Relaxed structures: Sr2Au2PAs

Films of Sr2Au2PAs with (11-20) faces were cut to different thicknesses. Each has the bulk's composition, and bare surfaces. The in-plane lattice was held at the bulk's, and all atoms relaxed.

The (11-20) surface of Sr2Au2PAs (P-6m2), 4.4 Å film, relaxed in r2SCAN:
12
Lattice="8.5038 0 0 0 7.6566 0 0 0 15.1911" pbc="T T F"
As 4.252 1.36 6.345
Sr 2.113 3.86 6.61
Sr 6.391 3.86 6.61
P 0 6.296 6.552
Au 0 1.049 6.697
Au 4.252 6.543 6.73
Au 4.252 2.715 8.461
Au 0 4.878 8.495
Sr 2.113 0.032 8.582
Sr 6.391 0.032 8.582
P 0 2.468 8.639
As 4.252 5.189 8.846

The (11-20) surface of Sr2Au2PAs (P-6m2), 4.4 Å film, relaxed in PBEsol:
12
Lattice="8.3988 0 0 0 7.5883 0 0 0 15.1911" pbc="T T F"
As 4.199 1.33 6.342
Sr 2.085 3.828 6.616
Sr 6.314 3.828 6.616
P 0 6.256 6.558
Au 0 1.061 6.69
Au 4.199 6.462 6.735
Au 4.199 2.668 8.456
Au 0 4.856 8.501
Sr 2.085 0.034 8.575
Sr 6.314 0.034 8.575
P 0 2.461 8.633
As 4.199 5.124 8.849

The (11-20) surface of Sr2Au2PAs (P-6m2), 6.6 Å film, relaxed in r2SCAN:
18
Lattice="8.5038 0 0 0 7.6566 0 0 0 17.3823" pbc="T T F"
As 4.252 1.532 6.242
P 0 6.183 6.411
Sr 2.089 3.85 6.6
Sr 6.415 3.85 6.6
Au 4.252 6.743 6.741
Au 0 0.907 6.87
Au 4.252 2.341 8.691
P 0 2.654 8.691
As 4.252 4.988 8.691
Au 0 5.219 8.691
Sr 2.149 7.618 8.691
Sr 6.355 7.618 8.691
Au 0 0.907 10.512
Au 4.252 6.743 10.642
Sr 2.089 3.85 10.783
Sr 6.415 3.85 10.783
P 0 6.183 10.971
As 4.252 1.532 11.14

The (11-20) surface of Sr2Au2PAs (P-6m2), 6.6 Å film, relaxed in PBEsol:
18
Lattice="8.3988 0 0 0 7.5883 0 0 0 17.3823" pbc="T T F"
As 4.199 1.492 6.272
P 0 6.157 6.434
Sr 2.063 3.822 6.6
Sr 6.336 3.822 6.6
Au 4.199 6.626 6.712
Au 0 0.937 6.884
Au 4.199 2.325 8.691
P 0 2.658 8.691
As 4.199 4.922 8.691
Au 0 5.181 8.691
Sr 2.139 7.542 8.691
Sr 6.259 7.542 8.691
Au 0 0.937 10.498
Au 4.199 6.626 10.67
Sr 2.063 3.822 10.782
Sr 6.336 3.822 10.782
P 0 6.157 10.949
As 4.199 1.492 11.11

The (11-20) surface of Sr2Au2PAs (P-6m2), 8.8 Å film, relaxed in r2SCAN:
24
Lattice="8.5038 0 0 0 7.6566 0 0 0 19.5734" pbc="T T F"
As 4.252 1.588 6.215
P 0 6.176 6.51
Sr 2.078 3.87 6.592
Sr 6.426 3.87 6.592
Au 4.252 6.836 6.738
Au 0 0.884 6.866
Au 4.252 2.324 8.65
P 0 2.597 8.606
As 4.252 5.058 8.574
Au 0 5.188 8.777
Sr 2.127 7.602 8.795
Sr 6.377 7.602 8.795
Au 0 1.36 10.796
Sr 2.127 3.773 10.778
Sr 6.377 3.773 10.778
Au 4.252 6.152 10.924
As 4.252 1.23 10.999
P 0 6.425 10.967
Au 0 4.713 12.707
Au 4.252 3.007 12.835
Sr 2.078 0.042 12.982
Sr 6.426 0.042 12.982
P 0 2.348 13.064
As 4.252 5.417 13.358

The (11-20) surface of Sr2Au2PAs (P-6m2), 8.8 Å film, relaxed in PBEsol:
24
Lattice="8.3988 0 0 0 7.5883 0 0 0 19.5734" pbc="T T F"
As 4.199 1.537 6.248
Sr 2.049 3.836 6.616
Sr 6.349 3.836 6.616
P 0 6.149 6.552
Au 4.199 6.722 6.752
Au 0 0.919 6.881
P 0 2.592 8.636
As 4.199 4.994 8.609
Au 4.199 2.346 8.652
Au 0 5.114 8.787
Sr 2.103 7.536 8.788
Sr 6.296 7.536 8.788
Au 0 1.32 10.786
Sr 2.103 3.742 10.785
Sr 6.296 3.742 10.785
Au 4.199 6.14 10.922
P 0 6.386 10.938
As 4.199 1.2 10.965
Au 0 4.713 12.692
Au 4.199 2.928 12.822
Sr 2.049 0.042 12.957
Sr 6.349 0.042 12.957
P 0 2.355 13.021
As 4.199 5.331 13.325

The (11-20) surface of Sr2Au2PAs (P-6m2), 11.0 Å film, relaxed in r2SCAN:
30
Lattice="8.5038 0 0 0 7.6566 0 0 0 21.7645" pbc="T T F"
As 4.252 1.572 6.146
P 0 6.219 6.49
Sr 2.078 3.884 6.573
Sr 6.426 3.884 6.573
Au 4.252 6.819 6.734
Au 0 0.943 6.862
Au 4.252 2.354 8.557
As 4.252 5.045 8.611
P 0 2.615 8.686
Au 0 5.128 8.729
Sr 2.109 7.615 8.745
Sr 6.395 7.615 8.745
Au 0 1.236 10.882
As 4.252 1.294 10.882
Sr 2.123 3.787 10.882
Sr 6.381 3.787 10.882
Au 4.252 6.308 10.882
P 0 6.365 10.882
Au 0 5.128 13.036
Sr 2.109 7.615 13.019
Sr 6.395 7.615 13.019
P 0 2.615 13.079
Au 4.252 2.354 13.207
As 4.252 5.045 13.154
Au 0 0.943 14.902
Au 4.252 6.819 15.03
Sr 2.078 3.884 15.191
Sr 6.426 3.884 15.191
P 0 6.219 15.274
As 4.252 1.572 15.618

The (11-20) surface of Sr2Au2PAs (P-6m2), 11.0 Å film, relaxed in PBEsol:
30
Lattice="8.3988 0 0 0 7.5883 0 0 0 21.7645" pbc="T T F"
As 4.199 1.52 6.214
P 0 6.167 6.528
Sr 2.047 3.842 6.6
Sr 6.351 3.842 6.6
Au 4.199 6.696 6.743
Au 0 0.957 6.874
Au 4.199 2.374 8.592
As 4.199 4.985 8.644
P 0 2.596 8.709
Au 0 5.092 8.749
Sr 2.089 7.555 8.749
Sr 6.31 7.555 8.749
Au 0 1.241 10.882
As 4.199 1.278 10.882
Sr 2.09 3.76 10.882
Sr 6.309 3.76 10.882
P 0 6.319 10.882
Au 4.199 6.278 10.882
Au 0 5.092 13.015
Sr 2.089 7.555 13.015
Sr 6.31 7.555 13.015
P 0 2.596 13.056
As 4.199 4.985 13.121
Au 4.199 2.374 13.172
Au 0 0.957 14.891
Au 4.199 6.696 15.021
Sr 2.047 3.842 15.165
Sr 6.351 3.842 15.165
P 0 6.167 15.237
As 4.199 1.52 15.55
